Crystal record: CaPb2TeO6 (C2/m)

CaPb2TeO6 was derived from Ca3WO6 (C2/m) by replacing 66.7% of the Ca by Pb in an ordered pattern, then replacing W by Te.

Our DFT code relaxed the cell in HSE06, with our DFT code's soft PAW datasets, plane waves to 420 eV, Gaussian smearing of 0.02 eV. A copy was also relaxed with r2SCAN (our DFT code) and the machine-learned potential PET-OMat-S.

Computing times, on virtual CPUs of a shared AMD EPYC server
Method | k-points | One run
HSE06 (our DFT code) | 5×5×5 | 69 s on 2 CPUs
r2SCAN (our DFT code) | 5×5×5 | 51 s on 1 CPU
mBJ (VASP) | 5×5×5 | not given
MS-PBEl (VASP) | 5×5×5 | not given
DD-r2SCANH (VASP) | 3×3×3 | not given
HSE06+BSE (VASP) | 6×6×6 | not given
PET-OMat-S | n/a | under 1 s on 1 CPU
One run is the wall time to compute the 10-atom cell from scratch, at fixed geometry with those k-points, plus any analysis of its bands, orbitals and charges, which differs between methods. One run of DD-r2SCANH (VASP) leaves out the run for its permittivity. The time of a method with +BSE in its name includes its semilocal bands and screening, but not the run whose gap it borrows.

A machine-learned potential finds that this structure, once disturbed, distorts and gains at least 6 meV per atom. Spin-orbit coupling is left out of the properties listed below, though the crystal holds Pb and Te.

The crystal is monoclinic (C2/m). Its primitive cell in POSCAR format:
CaPb2TeO6
1.0
4.9773 -2.8993 -0.0823
4.9773 2.8993 -0.0823
-3.2886 0 5.009
O Ca Pb Te
6 1 2 1
Direct
0.2776 0.2776 0.2042
0.7224 0.7224 0.7958
0.7858 0.3161 0.3293
0.2142 0.6839 0.6707
0.6839 0.2142 0.6707
0.3161 0.7858 0.3293
0 0 0
0.2425 0.2425 0.7168
0.7575 0.7575 0.2832
0.5 0.5 0.5

Ca has 6 O at 2.31 to 2.32 Å; Te has 6 O at 1.90 to 1.93 Å; Pb has 5 O at 2.53 to 2.74 Å.

Property | HSE06 | r2SCAN | PET-OMat-S
Band gap (eV) | 3.63 | 2.96 | n/a
Formation energy (eV/atom) | −1.526 | −1.725 | n/a
Volume per atom (Å³) | 14.30 | 14.29 | 14.77
Harmonic-mean electron mass (m_e) | n/a | 0.411 | n/a
Harmonic-mean hole mass (m_e) | n/a | 1.75 | n/a
Highest TO phonon at Γ (cm⁻¹) | 741 | 725 | 678

In HSE06 the gap is indirect. Excitons were added by the Bethe-Salpeter equation (HSE06+BSE, in VASP), on r2SCAN bands moved rigidly to the gap of HSE06. The equation's k-mesh and limited bands can put its refractive index 5% off, or 10% near the absorption edge. HSE06's gap is often 1 to 3 eV too narrow in a wide-gap crystal, and about 1 eV in a thin film, which puts the excitons too low by as much, and an index up to 15% too high. In HSE06+BSE, the mean refractive index at 589 nm is 2.38.

At 0 K, HSE06 finds it unstable, with imaginary vibration at the zone centre (down to 28i cm⁻¹), though r2SCAN finds no imaginary vibration at the zone centre.